Relaxed structures: InGaAl6N8

One point defect at a time was put into InGaAl6N8: N vacancy (site 1 of 8); N vacancy (site 4 of 8). The perfect cell has 32 atoms. Its lattice was held, and the atoms relaxed.

A neutral N vacancy (site 1 of 8) in InGaAl6N8 (Pm), 32-atom cell, spin-polarized, relaxed in PBEsol (VASP):
31
Lattice="0 -6.3308 0 5.4981 -3.1654 -0.0025 -0.0109 3.1654 10.2502" pbc="T T T"
Al 1.762 -6.331 0.023
N 3.657 -3.165 0.423
N 0.918 -4.739 0.653
N 0.918 -1.592 0.653
In 3.645 -6.331 2.192
Al 0.909 -4.746 2.616
In 3.673 -3.165 2.573
Al 0.909 -1.585 2.616
N 1.714 0 3.238
N 4.697 -7.846 3.295
N 4.697 -4.815 3.295
N 1.696 -3.165 3.261
Al 1.815 0 5.144
Al 4.589 -4.773 5.161
Al 1.801 -3.165 5.161
Al 4.589 -1.558 5.161
N 3.64 -6.331 5.746
N 3.652 -3.165 5.708
N 0.918 -4.746 5.797
N 0.918 -1.585 5.797
Ga 3.659 -3.165 7.669
Al 0.924 -1.578 7.691
Ga 3.641 0 7.697
Al 0.924 1.578 7.691
N 4.621 -4.74 8.317
N 4.621 -1.591 8.317
N 1.777 0 8.325
N 1.801 -3.165 8.362
Al 4.622 -4.781 10.204
Al 4.622 -1.55 10.204
Al 1.798 0 10.232

A neutral N vacancy (site 4 of 8) in InGaAl6N8 (Pm), 32-atom cell, spin-polarized, relaxed in PBEsol (VASP):
31
Lattice="0 -6.3308 0 5.4981 -3.1654 -0.0025 -0.0109 3.1654 10.2502" pbc="T T T"
N 3.664 -3.165 0.381
N 3.639 -6.331 0.468
N 0.899 -4.732 0.589
N 0.899 -1.599 0.589
Al 0.896 -4.666 2.515
In 3.708 -3.165 2.521
Al 0.896 -1.664 2.515
In 3.296 -6.331 2.694
N 1.737 -3.165 3.244
N 4.741 -7.87 3.301
N 4.741 -4.791 3.301
Al 1.839 -3.165 5.141
Al 4.631 -4.743 5.163
Al 4.631 -1.588 5.163
Al 1.858 0 5.304
N 3.701 -6.331 5.735
N 3.673 -3.165 5.7
N 0.951 -4.744 5.787
N 0.951 -1.587 5.787
Ga 3.651 -3.165 7.672
Al 0.92 -1.59 7.696
Ga 3.684 0 7.712
Al 0.92 1.59 7.696
N 4.626 -4.734 8.287
N 1.784 -3.165 8.312
N 4.626 -1.597 8.287
N 1.793 0 8.277
Al 4.565 -4.721 10.188
Al 1.801 -3.165 10.232
Al 4.565 -1.61 10.188
Al 1.806 0 10.186
